Computed properties of Ti3AlN2 (P63/mmc)

Ti3AlN2 was built from Ti3GaN2 (P63/mmc) by replacing Ga by Al.

Method
We optimised the atoms and lattice with plane-wave r2SCAN in our DFT code, keeping the symmetry. For comparison we relaxed it with PBEsol (our DFT code).

Computing times, on virtual CPUs of a shared AMD EPYC server
Method | k-points | One run
r2SCAN (our DFT code) | 11×11×2 | 33 s on 1 CPU
PBEsol (our DFT code) | 11×11×2 | 16 s on 1 CPU
r2SCAN+D3(BJ) (our DFT code) | 11×11×2 | 21 s on 1 CPU
TM (VASP) | 11×11×2 | not given
HSE06 (our DFT code) | 10×10×2 | 50 s on 4 CPUs
PBEsol+DMFT (w2dynamics) | 16×16×2 | not given
One run is the wall time to compute the 12-atom cell from scratch, at fixed geometry with those k-points, plus any analysis of its bands, orbitals and charges, which differs between methods. DMFT's k-points and times are for primitive cells, which can have fewer atoms, and one run covers its bands and all the iterations of its loop.

The resistivity is only the part that phonons cause in a perfect, ordered crystal, by the Boltzmann equation with harmonic phonons and no thermal expansion. In tests, half of 74 compounds measured 1.1 to 2 times r2SCAN's value, or 1.2 to 2.1 times PBEsol's, in part from their defects. A quarter measured more, carbides often several times as much, and a few about a third less than was computed. The mean over directions is the inverse of the mean conductivity, and is near a polycrystal's value.

Structure
The crystal is hexagonal (P63/mmc). Its primitive cell in extended XYZ format, in Å:
12
Lattice="2.9795 0 0 -1.4898 2.5803 0 0 0 18.4962" pbc="T T T"
N 0 1.72 10.492
N 1.49 0.86 8.004
N 1.49 0.86 1.244
N 0 1.72 17.253
Ti 0 0 0
Ti 0 0 9.248
Ti 0 1.72 2.393
Ti 1.49 0.86 16.103
Ti 1.49 0.86 11.641
Ti 0 1.72 6.855
Al 0 0 4.624
Al 0 0 13.872

Properties
Method | Formation energy (eV/atom) | Volume per atom (Å³) | Resistivity from phonons at 300 K (mean over directions), in μΩ cm | Bulk modulus (GPa)
r2SCAN | −1.517 | 11.85 | 70.2 | n/a
PBEsol | −1.506 | 11.67 | 53.9 | 190

It has no band gap in r2SCAN, and the states at the Fermi level are mainly Ti d. It has none in HSE06 either. Dynamical mean-field theory (PBEsol+DMFT in w2dynamics; U = 4.6 eV and J = 0.57 eV on Ti d; a static U of 6 eV on N p) describes the paramagnet at 600 K. Such results depend on U and J, and some true Mott insulators stay metals. The paramagnet is a Fermi liquid. It has a mass enhancement of 1.2 and no large unscreened d moment.

Stability
At 0 K, r2SCAN finds no imaginary vibration in a supercell of 600 atoms.